Computed properties of Ti6AlPb (P-3m1)

Ti6AlPb was built from Ti3Sn (Cmcm) by making a 2 + 2 superlattice of Sn and Al (001) planes, then replacing Sn by Pb.

The geometry is from r2SCAN (our DFT code, 500 eV cutoff) under symmetry constraints. Values from the hybrid HSE06 (our DFT code), PBEsol (our DFT code) and the machine-learned potential PET-OMAD-S follow a separate relaxation.

Computing times, on virtual CPUs of a shared AMD EPYC server
Method | k-points | One run
r2SCAN (our DFT code) | 6×6×3 | 67 s on 1 CPU
r2SCAN (VASP) | 6×6×3 | not given
PBEsol (our DFT code) | 6×6×3 | 36 s on 1 CPU
HSE06 (our DFT code) | 6×6×3 | 46 s on 8 CPUs
PET-OMAD-S | n/a | under 1 s on 1 CPU
One run is the wall time to compute the 16-atom cell from scratch, at fixed geometry with those k-points, plus any analysis of its bands, orbitals and charges, which differs between methods.

HSE06 tends to make a metal's bands too wide and its moments too large, so a GGA is often nearer to measurement. The density of states is a broadened average over interpolated bands, and can be 20% or more from the value at the Fermi level itself. The k-mesh alone can make changes of about 3% in the density of states, so its trend here is hardly resolved.

{"space_group": "P-3m1 (No. 164)", "abc_angstrom": [5.852, 5.852, 9.45], "angles": [90, 90, 120], "sites": [["Ti", "6i", 0.1677, 0.3354, 0.3804], ["Ti", "6i", 0.3321, 0.166, 0.135], ["Al", "2d", 0.6667, 0.3333, 0.3772], ["Pb", "2d", 0.3333, 0.6667, 0.1217]]}

At 0 K, PET-OMAD-S finds almost no stiffness against one strain.

Formation energy (eV/atom): r2SCAN gives −0.208, HSE06 gives −0.187, PBEsol gives −0.193, PET-OMAD-S gives −0.194
Volume per atom (Å³): r2SCAN gives 17.52, HSE06 gives 17.35, PBEsol gives 17.07, PET-OMAD-S gives 17.05
Bulk modulus (GPa): PBEsol gives 121
Density of states within 0.4 eV of E_F (states/eV per atom): r2SCAN gives 1.00, HSE06 gives 0.60, PBEsol gives 1.13

It has no band gap in r2SCAN, and the states at the Fermi level are mainly Ti d. It has none in HSE06 either.